Relaxed structures: Pr3Sn

In Pr3Sn, every Pr atom was replaced by Sc or Hf. Each began in the structure of Pr3Sn, and the atoms and the lattice relaxed within its symmetry.

Pr3Sn (Pm-3m), spin-polarized, relaxed in PBEsol (VASP):
{"group": "Pm-3m", "cell": {"a": 4.693}, "sites": [["Pr", "3c", 0, 0.5, 0.5], ["Sn", "1a", 0, 0, 0]]}

Pr3Sn (Pm-3m), spin-polarized, relaxed in LDA+U (our DFT code):
{"group": "Pm-3m", "cell": {"a": 4.954}, "sites": [["Pr", "3c", 0, 0.5, 0.5], ["Sn", "1a", 0, 0, 0]]}

Pr3Sn (Pm-3m), spin-polarized, relaxed in HSE06 (our DFT code):
{"group": "Pm-3m", "cell": {"a": 4.98}, "sites": [["Pr", "3c", 0, 0.5, 0.5], ["Sn", "1a", 0, 0, 0]]}

Sc3Sn (Pm-3m), relaxed in PBEsol (VASP):
{"group": "Pm-3m", "cell": {"a": 4.446}, "sites": [["Sc", "3c", 0, 0.5, 0.5], ["Sn", "1a", 0, 0, 0]]}

Sc3Sn (Pm-3m), relaxed in LDA+U (our DFT code):
{"group": "Pm-3m", "cell": {"a": 4.383}, "sites": [["Sc", "3c", 0, 0.5, 0.5], ["Sn", "1a", 0, 0, 0]]}

Sc3Sn (Pm-3m), relaxed in HSE06 (our DFT code):
{"group": "Pm-3m", "cell": {"a": 4.521}, "sites": [["Sc", "3c", 0, 0.5, 0.5], ["Sn", "1a", 0, 0, 0]]}

Hf3Sn (Pm-3m), relaxed in PBEsol (VASP):
{"group": "Pm-3m", "cell": {"a": 4.37}, "sites": [["Hf", "3c", 0, 0.5, 0.5], ["Sn", "1a", 0, 0, 0]]}

Hf3Sn (Pm-3m), relaxed in LDA+U (our DFT code):
{"group": "Pm-3m", "cell": {"a": 4.327}, "sites": [["Hf", "3c", 0, 0.5, 0.5], ["Sn", "1a", 0, 0, 0]]}

Hf3Sn (Pm-3m), relaxed in HSE06 (our DFT code):
{"group": "Pm-3m", "cell": {"a": 4.432}, "sites": [["Hf", "3c", 0, 0.5, 0.5], ["Sn", "1a", 0, 0, 0]]}
